Computed properties of Ag3Te6BrCl2 (P1)

Ag3Te6BrCl2 was derived from AuTe2Cl (Cm) by replacing 33.3% of the Cl by Br in an ordered pattern, then replacing Au by Ag.

How was it computed?
The geometry is from PBEsol (our DFT code, 420 eV cutoff). Values from the hybrid HSE06 (our DFT code) and the machine-learned potential PET-OMat-S follow a separate relaxation.

Computing times, on virtual CPUs of a shared AMD EPYC server
Method | k-points | One run
PBEsol (our DFT code) | 6×5×4 | 3.2 min on 1 CPU
r2SCAN (VASP) | 6×5×4 | not given
TASK (VASP) | 6×5×4 | not given
HSE06 (our DFT code) | 6×5×4 | 1.8 min on 12 CPUs
MN12-SX (VASP) | 3×3×3 | not given
PET-OMat-S | n/a | under 1 s on 1 CPU
One run is the wall time to compute the 12-atom cell from scratch, at fixed geometry with those k-points, plus any analysis of its bands, orbitals and charges, which differs between methods.

The formation energy's elemental references include the Br2 molecule. HSE06 tends to make a metal's bands too wide and its moments too large, so a GGA is often nearer to measurement. The density of states is a broadened average over interpolated bands, and can be 20% or more from the value at the Fermi level itself.

Where are the atoms?
The crystal is triclinic, P1 (No. 1), with a = 6.295 Å, b = 6.678 Å, c = 8.769 Å, α = 75.6°, β = 72.0°, γ = 83.8°. Its sites are Br (0.716, 0.219, 0.250); Cl (0.374, 0.537, 0.926), (0.051, 0.876, 0.593); Te (0.332, 0.286, 0.542), (0.009, 0.615, 0.206), (0.673, 0.944, 0.865), (0.984, 0.376, 0.804), (0.659, 0.711, 0.468), (0.324, 0.037, 0.128); Ag (0.989, 0.996, 0.004), (0.648, 0.337, 0.682), (0.320, 0.673, 0.349).

What does the calculation predict?
Method | Formation energy (eV/atom) | Volume per atom (Å³) | Bulk modulus (GPa) | Density of states within 0.4 eV of E_F (states/eV per atom)
PBEsol | −0.188 | 28.28 | n/a | 0.25
HSE06 | −0.171 | 30.23 | n/a | 0.20
PET-OMat-S | −0.251 | 30.52 | 29 | n/a

It has no band gap in PBEsol, and the states at the Fermi level are mainly Te p. It has none in HSE06 either.

What is known of its stability?
At 0 K, PET-OMat-S finds no imaginary vibration in a supercell of 48 atoms.